Relaxed structures: MgCd7Se3Te5

A uniaxial stress strained MgCd7Se3Te5 along [010]. Positive strain is tensile. Indices refer to the conventional cell of the ordered crystal (Cm). The atoms and the rest of the lattice relaxed, so that the only stress is the imposed one.

MgCd7Se3Te5 (Cm), -0.5% uniaxial strain along [010], relaxed in PBE (Quantum ESPRESSO):
{"group": "Cm", "cell": {"a": 14.913, "b": 9.06, "c": 7.913, "beta": 90.1}, "sites": [["Cd", "2a", 0.0011, 0, 0.1769], ["Cd", "2a", 0.2486, 0.5, 0.8294], ["Cd", "2a", 0.2603, 0, 0.854], ["Cd", "4b", 0.0059, 0.2488, 0.6517], ["Cd", "4b", 0.2411, 0.2398, 0.3256], ["Mg", "2a", 0.4951, 0, 0.1864], ["Se", "2a", 0.3165, 0, 0.1767], ["Se", "4b", 0.0596, 0.2543, 0.3258], ["Te", "2a", 0.0581, 0.5, 0.8455], ["Te", "2a", 0.0684, 0, 0.8378], ["Te", "2a", 0.3103, 0.5, 0.1692], ["Te", "4b", 0.3141, 0.2475, 0.659]]}

MgCd7Se3Te5 (Cm), +0.5% uniaxial strain along [010], relaxed in PBE (Quantum ESPRESSO):
{"group": "Cm", "cell": {"a": 14.882, "b": 9.151, "c": 7.877, "beta": 90.11}, "sites": [["Cd", "2a", 0.0012, 0, 0.1764], ["Cd", "2a", 0.2492, 0.5, 0.83], ["Cd", "2a", 0.2605, 0, 0.8542], ["Cd", "4b", 0.0062, 0.2489, 0.6513], ["Cd", "4b", 0.2413, 0.2396, 0.3259], ["Mg", "2a", 0.4954, 0, 0.1859], ["Se", "2a", 0.3163, 0, 0.1788], ["Se", "4b", 0.0593, 0.2541, 0.3235], ["Te", "2a", 0.058, 0.5, 0.8433], ["Te", "2a", 0.0682, 0, 0.8355], ["Te", "2a", 0.3099, 0.5, 0.172], ["Te", "4b", 0.3139, 0.2476, 0.6613]]}

MgCd7Se3Te5 (Cm), +1% uniaxial strain along [010], relaxed in PBE (Quantum ESPRESSO):
{"group": "Cm", "cell": {"a": 14.866, "b": 9.196, "c": 7.858, "beta": 90.12}, "sites": [["Cd", "2a", 0.0012, 0, 0.176], ["Cd", "2a", 0.2494, 0.5, 0.8304], ["Cd", "2a", 0.2606, 0, 0.8543], ["Cd", "4b", 0.0063, 0.249, 0.651], ["Cd", "4b", 0.2413, 0.2395, 0.3262], ["Mg", "2a", 0.4955, 0, 0.1856], ["Se", "2a", 0.3162, 0, 0.1799], ["Se", "4b", 0.0592, 0.254, 0.3223], ["Te", "2a", 0.0579, 0.5, 0.8421], ["Te", "2a", 0.068, 0, 0.8343], ["Te", "2a", 0.3097, 0.5, 0.1735], ["Te", "4b", 0.3138, 0.2477, 0.6625]]}

MgCd7Se3Te5 (Cm), +1% uniaxial strain along [010], other dimensions held, relaxed in PBE (Quantum ESPRESSO):
{"group": "Cm", "cell": {"a": 14.897, "b": 9.196, "c": 7.895, "beta": 90.11}, "sites": [["Cd", "2a", 0.0013, 0, 0.1763], ["Cd", "2a", 0.2494, 0.5, 0.8302], ["Cd", "2a", 0.2603, 0, 0.854], ["Cd", "4b", 0.0063, 0.2491, 0.6512], ["Cd", "4b", 0.2415, 0.2397, 0.3261], ["Mg", "2a", 0.4955, 0, 0.1856], ["Se", "2a", 0.3161, 0, 0.1788], ["Se", "4b", 0.0593, 0.254, 0.3233], ["Te", "2a", 0.058, 0.5, 0.8426], ["Te", "2a", 0.0678, 0, 0.835], ["Te", "2a", 0.3098, 0.5, 0.1724], ["Te", "4b", 0.3138, 0.2476, 0.6619]]}
